Cubic UPdAu4 from first principles

This crystal was derived from UPdCu4 (F-43m) by replacing Cu by Au.

PBEsol: plane-wave DFT (VASP), gave the structure
PBEsol+SOC: plane-wave DFT (VASP), at the PBEsol geometry
SevenNet-l3i5: machine-learned potential, relaxed for itself

Computing times, on virtual CPUs of a shared Intel Xeon server
Method | k-points | One run
PBEsol (VASP) | 10×10×10 | 4.8 min on 1 CPU
PBEsol+SOC (VASP) | 10×10×10 | 9.8 min on 4 CPUs
r2SCAN (VASP) | 10×10×10 | 2.9 min on 8 CPUs
mBEEF (VASP) | 10×10×10 | 12 min on 12 CPUs
SevenNet-l3i5 | n/a | under 1 s on 1 CPU
One run is the wall time to compute the 6-atom cell from scratch, at fixed geometry with those k-points, plus any analysis of its bands, orbitals and charges, which differs between methods.

Spin-orbit coupling is strong in a 5f shell, and a method leaves it out unless its name or settings say otherwise. Spin-orbit coupling splits 5f bands by about 1 eV, so the gaps, masses and densities of states of a method without it are rough. PBEsol: Without a Hubbard U, the 5f levels lie too near the Fermi level, and PBEsol's volumes for magnetic 5f compounds are typically 4 to 5% below the measured ones. PBEsol+SOC: Without a Hubbard U, the 5f levels lie too near the Fermi level. The density of states is a broadened average over interpolated bands, and can be 20% or more from the value at the Fermi level itself.

The crystal is cubic (F-43m). Its primitive cell in JSON:
{"lattice_angstrom": [[0.0, 3.8051, 3.8051], [3.8051, 0.0, 3.8051], [3.8051, 3.8051, 0.0]], "species": ["Au", "Au", "Au", "Au", "Pd", "U"], "fractional": [[0.3753, 0.874, 0.3753], [0.3753, 0.3753, 0.874], [0.3753, 0.3753, 0.3753], [0.874, 0.3753, 0.3753], [0.75, 0.75, 0.75], [0.0, 0.0, 0.0]]}

At 0 K, SevenNet-l3i5 finds it unstable, with imaginary vibration at the zone centre (down to 43i cm⁻¹).

Property | Method and value
Formation energy (eV/atom) | PBEsol gives −0.039, SevenNet-l3i5 gives −0.118
Volume per atom (Å³) | PBEsol gives 18.36, SevenNet-l3i5 gives 19.98
Density of states at E_F (states/eV per atom) | PBEsol gives 3.11, PBEsol+SOC gives 1.98

It has no band gap in PBEsol, and the states at the Fermi level are mainly U f.